Relaxed structures: Mg2CdO3

In Mg2CdO3, every Mg atom was replaced by Ca or Sr. Each began in the structure of Mg2CdO3, and the atoms and the lattice relaxed within its symmetry.

Mg2CdO3 (P-3m1), relaxed in LDA (ABINIT):
{"group": "P-3m1", "cell": {"a": 3.044, "c": 7.606}, "sites": [["Cd", "1a", 0, 0, 0], ["Mg", "2d", "1/3", "2/3", 0.3438], ["O", "1b", 0, 0, 0.5], ["O", "2d", "1/3", "2/3", 0.8055]]}

Sr2CdO3 (P-3m1), relaxed in PBEsol (VASP):
{"group": "P-3m1", "cell": {"a": 3.559, "c": 8.434}, "sites": [["Cd", "1a", 0, 0, 0], ["O", "1b", 0, 0, 0.5], ["O", "2d", "1/3", "2/3", 0.8479], ["Sr", "2d", "1/3", "2/3", 0.3217]]}

Sr2CdO3 (P-3m1), relaxed in LDA (ABINIT):
{"group": "P-3m1", "cell": {"a": 3.508, "c": 8.296}, "sites": [["Cd", "1a", 0, 0, 0], ["O", "1b", 0, 0, 0.5], ["O", "2d", "1/3", "2/3", 0.849], ["Sr", "2d", "1/3", "2/3", 0.3212]]}
